Crystal record: Zr3VO (Cmcm)

Zr3VO was modelled from Zr3NiO (Cmcm) by replacing Ni by V.

VASP relaxed the cell in r2SCAN, with PBE PAW potentials (O, V_sv, Zr_sv), a 520 eV cutoff, Gaussian smearing of 0.1 eV. That geometry also served for the hybrid HSE06 (VASP). A copy was also relaxed with PBEsol (VASP).

Computing times, on virtual CPUs of a shared Intel Xeon server
Method | k-points | One run
r2SCAN (VASP) | 10×10×4 | not given
PBEsol (VASP) | 10×10×4 | not given
HSE06 (VASP) | 5×5×2 | not given
PBEsol+DMFT (w2dynamics) | 12×12×4 | 15 min on 8 CPUs
One run is the wall time to compute the 10-atom cell from scratch, at fixed geometry with those k-points, plus any analysis of its bands, orbitals and charges, which differs between methods. DMFT's k-points and times are for primitive cells, which can have fewer atoms, and one run covers its bands and all the iterations of its loop.

r2SCAN tends to overstate a metal's moments. The density of states is a broadened average over interpolated bands, and can be 20% or more from the value at the Fermi level itself. The spins were started parallel, and another order may lie lower.

The crystal is orthorhombic (Cmcm). Its primitive cell in JSON:
{"lattice_angstrom": [[1.6506, -5.8722, 0.0], [1.6506, 5.8722, 0.0], [0.0, 0.0, 8.919]], "species": ["O", "O", "V", "V", "Zr", "Zr", "Zr", "Zr", "Zr", "Zr"], "fractional": [[0.0, 0.0, 0.0], [0.0, 0.0, 0.5], [0.2601, 0.7399, 0.25], [0.7399, 0.2601, 0.75], [0.9559, 0.0441, 0.25], [0.0441, 0.9559, 0.75], [0.6358, 0.3642, 0.047], [0.3642, 0.6358, 0.953], [0.3642, 0.6358, 0.547], [0.6358, 0.3642, 0.453]]}

Formation energy (eV/atom): r2SCAN gives −1.166, PBEsol gives −1.058
Spin moment per atom (μB): r2SCAN gives 0.45, HSE06 gives 0.52, PBEsol gives 0.28
Volume per atom (Å³): r2SCAN gives 17.29, PBEsol gives 16.56
Density of states within 0.4 eV of E_F (states/eV per atom): r2SCAN gives 0.65, PBEsol gives 1.00

It has no band gap in r2SCAN, and the states at the Fermi level are mainly Zr d and V d. The machine-learned potential SevenNet-0 has no result, as it relaxes the crystal to another structure. Dynamical mean-field theory (PBEsol+DMFT in w2dynamics; U = 5.8 eV and J = 0.64 eV on V d; a static U of 8 eV on O p) describes the paramagnet at 600 K. Such results depend on U and J, and some true Mott insulators stay metals. The paramagnet is a metal whose quasiparticles are damped, so its mass enhancement is rough. It has a mass enhancement of 2.0 and unscreened d moments of up to 1.4 μB.